Relaxed structures: TiMo2NbS8

A uniaxial stress strained TiMo2NbS8 along [1-100]. Positive strain is tensile. The atoms and the rest of the lattice relaxed, so that the only stress is the imposed one.

TiMo2NbS8 (P3m1), -1% uniaxial strain along [1-100], relaxed in PBE+D3(BJ) (VASP):
{"group": "Cm", "cell": {"a": 5.522, "b": 3.231, "c": 23.831, "beta": 90.02}, "sites": [["Mo", "2a", 0.0004, 0, 0.3748], ["Mo", "2a", 0.3324, 0, 0.1241], ["Nb", "2a", 0.3339, 0, 0.6261], ["S", "2a", 0.3344, 0, 0.3101], ["S", "2a", 0.3345, 0, 0.4396], ["S", "2a", 0.3347, 0, 0.9393], ["S", "2a", 0.3347, 0, 0.8112], ["S", "2a", 0.4982, 0.5, 0.0593], ["S", "2a", 0.4983, 0.5, 0.1888], ["S", "2a", 0.4993, 0.5, 0.5589], ["S", "2a", 0.4995, 0.5, 0.6929], ["Ti", "2a", 0.4998, 0.5, 0.875]]}

TiMo2NbS8 (P3m1), -2% uniaxial strain along [1-100], relaxed in PBE+D3(BJ) (VASP):
{"group": "Cm", "cell": {"a": 5.466, "b": 3.241, "c": 23.856, "beta": 90.03}, "sites": [["Mo", "2a", 0.0007, 0, 0.3748], ["Mo", "2a", 0.3313, 0, 0.1242], ["Nb", "2a", 0.3343, 0, 0.626], ["S", "2a", 0.3356, 0, 0.31], ["S", "2a", 0.3358, 0, 0.4397], ["S", "2a", 0.3362, 0, 0.9393], ["S", "2a", 0.3364, 0, 0.8111], ["S", "2a", 0.4962, 0.5, 0.0593], ["S", "2a", 0.4964, 0.5, 0.189], ["S", "2a", 0.4985, 0.5, 0.5587], ["S", "2a", 0.4988, 0.5, 0.6929], ["Ti", "2a", 0.4997, 0.5, 0.875]]}

TiMo2NbS8 (P3m1), -3% uniaxial strain along [1-100], relaxed in PBE+D3(BJ) (VASP):
{"group": "Cm", "cell": {"a": 5.411, "b": 3.253, "c": 23.884, "beta": 90.03}, "sites": [["Mo", "2a", 0.0013, 0, 0.3748], ["Mo", "2a", 0.3304, 0, 0.1242], ["Nb", "2a", 0.3341, 0, 0.6259], ["S", "2a", 0.3371, 0, 0.3099], ["S", "2a", 0.3374, 0, 0.4396], ["S", "2a", 0.3383, 0, 0.9395], ["S", "2a", 0.3384, 0, 0.8112], ["S", "2a", 0.4943, 0.5, 0.0593], ["S", "2a", 0.4946, 0.5, 0.1891], ["S", "2a", 0.4971, 0.5, 0.5585], ["S", "2a", 0.4974, 0.5, 0.6929], ["Ti", "2a", 0.4997, 0.5, 0.8751]]}

TiMo2NbS8 (P3m1), -3% uniaxial strain along [1-100], other dimensions held, relaxed in PBE+D3(BJ) (VASP):
{"group": "Cm", "cell": {"a": 5.411, "b": 3.22, "c": 23.784, "beta": 90.0}, "sites": [["Mo", "2a", 0.0009, 0, 0.3748], ["Mo", "2a", 0.332, 0, 0.1242], ["Nb", "2a", 0.3332, 0, 0.6259], ["S", "2a", 0.3361, 0, 0.4401], ["S", "2a", 0.3361, 0, 0.3094], ["S", "2a", 0.337, 0, 0.9399], ["S", "2a", 0.3372, 0, 0.8108], ["S", "2a", 0.4967, 0.5, 0.1895], ["S", "2a", 0.4968, 0.5, 0.0588], ["S", "2a", 0.4972, 0.5, 0.5581], ["S", "2a", 0.4972, 0.5, 0.6933], ["Ti", "2a", 0.4996, 0.5, 0.8751]]}
